Relaxed structures: Ta2VC3

One point defect at a time was put into Ta2VC3: Ta vacancy; V-on-Ta antisite. The perfect cell has 24 atoms. Its lattice was held, and the atoms relaxed.

A neutral Ta vacancy in Ta2VC3 (P-3m1), 24-atom cell, relaxed in r2SCAN (VASP):
{"group": "P3m1", "cell": {"a": 6.215, "c": 7.511}, "sites": [["C", "1a", 0, 0, 0.3427], ["C", "1b", "1/3", "2/3", 0.997], ["C", "1c", "2/3", "1/3", 0.6552], ["C", "3d", 0.0063, 0.5032, 0.3439], ["C", "3d", 0.1663, 0.3327, 0.6555], ["C", "3d", 0.3428, 0.1714, 0.0052], ["Ta", "1c", "2/3", "1/3", 0.1954], ["Ta", "3d", 0.0003, 0.5002, 0.8218], ["Ta", "3d", 0.163, 0.3261, 0.1645], ["V", "1b", "1/3", "2/3", 0.4804], ["V", "3d", 0.3118, 0.1559, 0.5111]]}

A neutral Ta vacancy in Ta2VC3 (P-3m1), 24-atom cell, relaxed in PBEsol (VASP):
{"group": "P3m1", "cell": {"a": 6.176, "c": 7.464}, "sites": [["C", "1a", 0, 0, 0.3439], ["C", "1b", "1/3", "2/3", 0.9973], ["C", "1c", "2/3", "1/3", 0.653], ["C", "3d", 0.0051, 0.5025, 0.3456], ["C", "3d", 0.1655, 0.331, 0.6554], ["C", "3d", 0.341, 0.1705, 0.0036], ["Ta", "1c", "2/3", "1/3", 0.1926], ["Ta", "3d", 0, 0.5, 0.8223], ["Ta", "3d", 0.1636, 0.3273, 0.1663], ["V", "1b", "1/3", "2/3", 0.4832], ["V", "3d", 0.3147, 0.1573, 0.509]]}

A neutral V-on-Ta antisite in Ta2VC3 (P-3m1), 24-atom cell, relaxed in r2SCAN (VASP):
{"group": "P3m1", "cell": {"a": 6.215, "c": 7.511}, "sites": [["C", "1a", 0, 0, 0.3408], ["C", "1b", "1/3", "2/3", 0.9994], ["C", "1c", "2/3", "1/3", 0.6542], ["C", "3d", 0.0022, 0.5011, 0.3451], ["C", "3d", 0.1635, 0.327, 0.6598], ["C", "3d", 0.3323, 0.1661, 0.9974], ["Ta", "1c", "2/3", "1/3", 0.1848], ["Ta", "3d", 0.0006, 0.5003, 0.8218], ["Ta", "3d", 0.1645, 0.3289, 0.1716], ["V", "1a", 0, 0, 0.8266], ["V", "1b", "1/3", "2/3", 0.4896], ["V", "3d", 0.309, 0.1545, 0.5058]]}

A neutral V-on-Ta antisite in Ta2VC3 (P-3m1), 24-atom cell, relaxed in PBEsol (VASP):
{"group": "P3m1", "cell": {"a": 6.176, "c": 7.464}, "sites": [["C", "1a", 0, 0, 0.3421], ["C", "1b", "1/3", "2/3", 0.9997], ["C", "1c", "2/3", "1/3", 0.6514], ["C", "3d", 0.0013, 0.5006, 0.347], ["C", "3d", 0.1632, 0.3265, 0.6589], ["C", "3d", 0.3312, 0.1656, 0.9968], ["Ta", "1c", "2/3", "1/3", 0.1823], ["Ta", "3d", 0.0005, 0.5003, 0.8222], ["Ta", "3d", 0.1649, 0.3297, 0.1723], ["V", "1a", 0, 0, 0.8259], ["V", "1b", "1/3", "2/3", 0.4927], ["V", "3d", 0.3111, 0.1556, 0.5047]]}
